Relaxed structures: CaAl2HfO6

In CaAl2HfO6, every Al atom was replaced by Sc or Ru. Each began in the structure of CaAl2HfO6, and the atoms and the lattice relaxed within its symmetry.

CaAl2HfO6 (R32), unstable to distortion according to a learned potential, relaxed in PBE (VASP):
{"group": "R32", "cell": {"a": 5.245, "c": 12.669}, "sites": [["Al", "6c", 0, 0, 0.2474], ["Ca", "3b", 0, 0, 0.5], ["Hf", "3a", 0, 0, 0], ["O", "9d", 0, 0.3891, 0], ["O", "9e", 0, 0.572, 0.5]]}

CaRu2HfO6 (R32), held on the lattice of CaAl2HfO6, spin-polarized, relaxed in PBE (VASP):
{"group": "R32", "cell": {"a": 5.245, "c": 12.669}, "sites": [["Ca", "3b", 0, 0, 0.5], ["Hf", "3a", 0, 0, 0], ["O", "9d", 0, 0.3726, 0], ["O", "9e", 0, 0.6007, 0.5], ["Ru", "6c", 0, 0, 0.2504]]}
